Relaxed structures: BaCaZr2O6

In BaCaZr2O6, every Ca atom was replaced by Sr or Pb. Each began in the structure of BaCaZr2O6, and the atoms and the lattice relaxed within its symmetry.

BaSrZr2O6 (Fm-3m), held on the lattice of BaCaZr2O6, relaxed in r2SCAN:
{"group": "Fm-3m", "cell": {"a": 8.321}, "sites": [["Ba", "4a", 0, 0, 0], ["O", "24d", 0, 0.25, 0.25], ["Sr", "4b", 0, 0, 0.5], ["Zr", "8c", 0.25, 0.25, 0.25]]}

BaSrZr2O6 (Fm-3m), held on the lattice of BaCaZr2O6, relaxed in PBEsol:
{"group": "Fm-3m", "cell": {"a": 8.282}, "sites": [["Ba", "4a", 0, 0, 0], ["O", "24d", 0, 0.25, 0.25], ["Sr", "4b", 0, 0, 0.5], ["Zr", "8c", 0.25, 0.25, 0.25]]}
